Relaxed structures: NbReS2Se2

Biaxial strain was applied to NbReS2Se2 in the (0001) plane. Positive strain is tensile. Indices refer to the conventional cell of the ordered crystal (P-6m2). The atoms and the rest of the lattice relaxed, so that the only stress is the imposed one.

NbReS2Se2 (P-6m2), unstable to distortion according to a learned potential, relaxed in r2SCAN+D3(BJ) (VASP):
{"group": "P-6m2", "cell": {"a": 3.35, "c": 12.29}, "sites": [["Nb", "1f", "2/3", "1/3", 0.5], ["Re", "1c", "1/3", "2/3", 0], ["S", "2i", "2/3", "1/3", 0.1163], ["Se", "2h", "1/3", "2/3", 0.362]]}

NbReS2Se2 (P-6m2), unstable to distortion according to a learned potential, relaxed in optB88-vdW (CP2K):
{"group": "P-6m2", "cell": {"a": 3.383, "c": 12.502}, "sites": [["Nb", "1f", "2/3", "1/3", 0.5], ["Re", "1c", "1/3", "2/3", 0], ["S", "2i", "2/3", "1/3", 0.1159], ["Se", "2h", "1/3", "2/3", 0.3616]]}

NbReS2Se2 (P-6m2), -3% biaxial strain in the (0001) plane, relaxed in r2SCAN+D3(BJ) (VASP):
{"group": "P-6m2", "cell": {"a": 3.25, "c": 12.335}, "sites": [["Nb", "1f", "2/3", "1/3", 0.5], ["Re", "1c", "1/3", "2/3", 0], ["S", "2i", "2/3", "1/3", 0.1193], ["Se", "2h", "1/3", "2/3", 0.3593]]}

NbReS2Se2 (P-6m2), -3% biaxial strain in the (0001) plane, relaxed in PBE+D3(BJ) (VASP):
{"group": "P-6m2", "cell": {"a": 3.223, "c": 12.051}, "sites": [["Nb", "1f", "2/3", "1/3", 0.5], ["Re", "1c", "1/3", "2/3", 0], ["S", "2i", "2/3", "1/3", 0.1248], ["Se", "2h", "1/3", "2/3", 0.354]]}

NbReS2Se2 (P-6m2), -3% biaxial strain in the (0001) plane, relaxed in optB88-vdW (CP2K):
{"group": "P-6m2", "cell": {"a": 3.281, "c": 12.605}, "sites": [["Nb", "1f", "2/3", "1/3", 0.5], ["Re", "1c", "1/3", "2/3", 0], ["S", "2i", "2/3", "1/3", 0.1183], ["Se", "2h", "1/3", "2/3", 0.3593]]}

NbReS2Se2 (P-6m2), -1.5% biaxial strain in the (0001) plane, relaxed in r2SCAN+D3(BJ) (VASP):
{"group": "P-6m2", "cell": {"a": 3.3, "c": 12.31}, "sites": [["Nb", "1f", "2/3", "1/3", 0.5], ["Re", "1c", "1/3", "2/3", 0], ["S", "2i", "2/3", "1/3", 0.1177], ["Se", "2h", "1/3", "2/3", 0.3607]]}

NbReS2Se2 (P-6m2), -1.5% biaxial strain in the (0001) plane, relaxed in PBE+D3(BJ) (VASP):
{"group": "P-6m2", "cell": {"a": 3.273, "c": 12.036}, "sites": [["Nb", "1f", "2/3", "1/3", 0.5], ["Re", "1c", "1/3", "2/3", 0], ["S", "2i", "2/3", "1/3", 0.1223], ["Se", "2h", "1/3", "2/3", 0.3557]]}

NbReS2Se2 (P-6m2), -1.5% biaxial strain in the (0001) plane, relaxed in optB88-vdW (CP2K):
{"group": "P-6m2", "cell": {"a": 3.332, "c": 12.55}, "sites": [["Nb", "1f", "2/3", "1/3", 0.5], ["Re", "1c", "1/3", "2/3", 0], ["S", "2i", "2/3", "1/3", 0.117], ["Se", "2h", "1/3", "2/3", 0.3605]]}

NbReS2Se2 (P-6m2), +1.5% biaxial strain in the (0001) plane, relaxed in r2SCAN+D3(BJ) (VASP):
{"group": "P-6m2", "cell": {"a": 3.4, "c": 12.26}, "sites": [["Nb", "1f", "2/3", "1/3", 0.5], ["Re", "1c", "1/3", "2/3", 0], ["S", "2i", "2/3", "1/3", 0.1152], ["Se", "2h", "1/3", "2/3", 0.3631]]}

NbReS2Se2 (P-6m2), +1.5% biaxial strain in the (0001) plane, relaxed in PBE+D3(BJ) (VASP):
{"group": "P-6m2", "cell": {"a": 3.372, "c": 11.997}, "sites": [["Nb", "1f", "2/3", "1/3", 0.5], ["Re", "1c", "1/3", "2/3", 0], ["S", "2i", "2/3", "1/3", 0.1191], ["Se", "2h", "1/3", "2/3", 0.3584]]}

NbReS2Se2 (P-6m2), +1.5% biaxial strain in the (0001) plane, relaxed in optB88-vdW (CP2K):
{"group": "P-6m2", "cell": {"a": 3.434, "c": 12.453}, "sites": [["Nb", "1f", "2/3", "1/3", 0.5], ["Re", "1c", "1/3", "2/3", 0], ["S", "2i", "2/3", "1/3", 0.115], ["Se", "2h", "1/3", "2/3", 0.3625]]}

NbReS2Se2 (P-6m2), +3% biaxial strain in the (0001) plane, relaxed in r2SCAN+D3(BJ) (VASP):
{"group": "P-6m2", "cell": {"a": 3.451, "c": 12.226}, "sites": [["Nb", "1f", "2/3", "1/3", 0.5], ["Re", "1c", "1/3", "2/3", 0], ["S", "2i", "2/3", "1/3", 0.1143], ["Se", "2h", "1/3", "2/3", 0.364]]}

NbReS2Se2 (P-6m2), +3% biaxial strain in the (0001) plane, relaxed in PBE+D3(BJ) (VASP):
{"group": "P-6m2", "cell": {"a": 3.422, "c": 11.975}, "sites": [["Nb", "1f", "2/3", "1/3", 0.5], ["Re", "1c", "1/3", "2/3", 0], ["S", "2i", "2/3", "1/3", 0.1179], ["Se", "2h", "1/3", "2/3", 0.3596]]}

NbReS2Se2 (P-6m2), +3% biaxial strain in the (0001) plane, relaxed in optB88-vdW (CP2K):
{"group": "P-6m2", "cell": {"a": 3.484, "c": 12.403}, "sites": [["Nb", "1f", "2/3", "1/3", 0.5], ["Re", "1c", "1/3", "2/3", 0], ["S", "2i", "2/3", "1/3", 0.1144], ["Se", "2h", "1/3", "2/3", 0.3634]]}

NbReS2Se2 (P-6m2), +3% biaxial strain in the (0001) plane, other dimensions held, relaxed in r2SCAN+D3(BJ) (VASP):
{"group": "P-6m2", "cell": {"a": 3.451, "c": 12.286}, "sites": [["Nb", "1f", "2/3", "1/3", 0.5], ["Re", "1c", "1/3", "2/3", 0], ["S", "2i", "2/3", "1/3", 0.1138], ["Se", "2h", "1/3", "2/3", 0.3646]]}

NbReS2Se2 (P-6m2), +3% biaxial strain in the (0001) plane, other dimensions held, relaxed in PBE+D3(BJ) (VASP):
{"group": "P-6m2", "cell": {"a": 3.422, "c": 12.018}, "sites": [["Nb", "1f", "2/3", "1/3", 0.5], ["Re", "1c", "1/3", "2/3", 0], ["S", "2i", "2/3", "1/3", 0.1175], ["Se", "2h", "1/3", "2/3", 0.3601]]}

NbReS2Se2 (P-6m2), +3% biaxial strain in the (0001) plane, other dimensions held, relaxed in optB88-vdW (CP2K):
{"group": "P-6m2", "cell": {"a": 3.484, "c": 12.505}, "sites": [["Nb", "1f", "2/3", "1/3", 0.5], ["Re", "1c", "1/3", "2/3", 0], ["S", "2i", "2/3", "1/3", 0.1135], ["Se", "2h", "1/3", "2/3", 0.3643]]}
